CaY3Ga8 (R3m)

This crystal was modelled from CaY3Al8 (R3m) by replacing Al by Ga.

Structure relaxed by r2SCAN in the program VASP. Relaxed separately: PBEsol (VASP) and the machine-learned potential PET-OMAD-S.

Computing times, on virtual CPUs of a shared Intel Xeon server
Method | k-points | One run
r2SCAN (VASP) | 6×6×6 | 3.4 min on 16 CPUs
PBEsol (VASP) | 6×6×6 | 4.6 min on 2 CPUs
PET-OMAD-S | n/a | under 1 s on 1 CPU
One run is the wall time to compute the 12-atom cell from scratch, at fixed geometry with those k-points, plus any analysis of its bands, orbitals and charges, which differs between methods.

The density of states is a broadened average over interpolated bands, and can be 20% or more from the value at the Fermi level itself.

The crystal is trigonal, R3m (No. 160, hexagonal axes), with a = 5.507 Å, c = 26.813 Å. Its sites are Ga 3a (0, 0, 0.3123), 3a (0, 0, 0.8122), 9b (0.0013, 0.5006, 0.0632), 9b (0.3319, 0.1660, 0.2280); Ca 3a (0, 0, 0.9997); Y 3a (0, 0, 0.1238), 3a (0, 0, 0.4995), 3a (0, 0, 0.6258).

Method | Formation energy (eV/atom) | Volume per atom (Å³) | Bulk modulus (GPa) | Density of states within 0.4 eV of E_F (states/eV per atom)
r2SCAN | −0.588 | 19.56 | n/a | 0.43
PBEsol | −0.586 | 19.08 | n/a | 0.47
PET-OMAD-S | −0.594 | 19.21 | 68 | n/a

It has no band gap in r2SCAN, and the states at the Fermi level are mainly Y d and Ga p.

At 0 K, PET-OMAD-S finds no imaginary vibration in a supercell of 48 atoms.